Crystal record: NiBiP (Pca21)

This crystal was built from NiAsP (Pca21; itself made from PtAs2 by substitution) by replacing As by Bi.

The DFT code relaxed the cell in PBEsol, with the DFT code's soft PAW datasets, plane waves to 420 eV, Gaussian smearing of 0.1 eV. That geometry also served for r2SCAN. A copy was also relaxed with the machine-learned potential PET-OMat-S.

Computing times, on virtual CPUs of a shared Intel Xeon (Granite Rapids) server
Method | k-points | One run
PBEsol | 5×5×5 | 2.8 min on 1 CPU
r2SCAN | 5×5×5 | 96 s on 1 CPU
PET-OMat-S | n/a | under 1 s on 1 CPU
One run is the wall time to compute the 12-atom cell from scratch, at fixed geometry with those k-points, plus any analysis of its bands, orbitals and charges, which differs between methods.

The density of states is a broadened average over interpolated bands, and can be 20% or more from the value at the Fermi level itself. The properties listed below are for a state with no moment on Ni. The formation energy's elemental references include orthorhombic P.

data_NiBiP
_symmetry_space_group_name_H-M 'Pca21'
_symmetry_Int_Tables_number 29
_cell_length_a 6.004
_cell_length_b 5.851
_cell_length_c 6.076
_cell_angle_alpha 90
_cell_angle_beta 90
_cell_angle_gamma 90
loop_
_atom_site_label
_atom_site_fract_x
_atom_site_fract_y
_atom_site_fract_z
P1 0.1327 0.3821 0.1401
Ni1 0.0362 0.3036 0.4898
Bi1 0.6292 0.1453 0.3701

At 0 K, PET-OMat-S finds no imaginary vibration at the zone centre.

Property | PBEsol | PET-OMat-S | r2SCAN
Formation energy (eV/atom) | −0.154 | −0.092 | n/a
Volume per atom (Å³) | 17.79 | 18.52 | n/a
Bulk modulus (GPa) | n/a | 88 | n/a
Density of states within 0.4 eV of E_F (states/eV per atom) | 0.46 | n/a | 0.41

It has no band gap in PBEsol.